Relaxed structures: LiSrH3

One point defect at a time was put into LiSrH3: H vacancy; Li vacancy; Sr vacancy. The perfect cell has 40 atoms. Its lattice was held, and the atoms relaxed.

A neutral H vacancy in LiSrH3 (Pm-3m), 40-atom cell, spin-polarized, relaxed in PBEsol (GPAW):
{"group": "P4/mmm", "cell": {"a": 7.517, "c": 7.517}, "sites": [["H", "1b", 0, 0, 0.5], ["H", "1c", 0.5, 0.5, 0], ["H", "1d", 0.5, 0.5, 0.5], ["H", "2e", 0, 0.5, 0.5], ["H", "2f", 0, 0.5, 0], ["H", "8s", 0, 0.2487, 0.2467], ["H", "8t", 0.2503, 0.5, 0.2509], ["Li", "2g", 0, 0, 0.2516], ["Li", "2h", 0.5, 0.5, 0.2515], ["Li", "4i", 0, 0.5, 0.2496], ["Sr", "4j", 0.2534, 0.2534, 0], ["Sr", "4k", 0.2503, 0.2503, 0.5]]}

A neutral Li vacancy in LiSrH3 (Pm-3m), 40-atom cell, relaxed in PBEsol (GPAW):
{"group": "Pm-3m", "cell": {"a": 7.517}, "sites": [["H", "6e", 0, 0, 0.256], ["H", "6f", 0.2496, 0.5, 0.5], ["H", "12h", 0, 0.2506, 0.5], ["Li", "1b", 0.5, 0.5, 0.5], ["Li", "3c", 0, 0.5, 0.5], ["Li", "3d", 0, 0, 0.5], ["Sr", "8g", 0.2453, 0.2453, 0.2453]]}
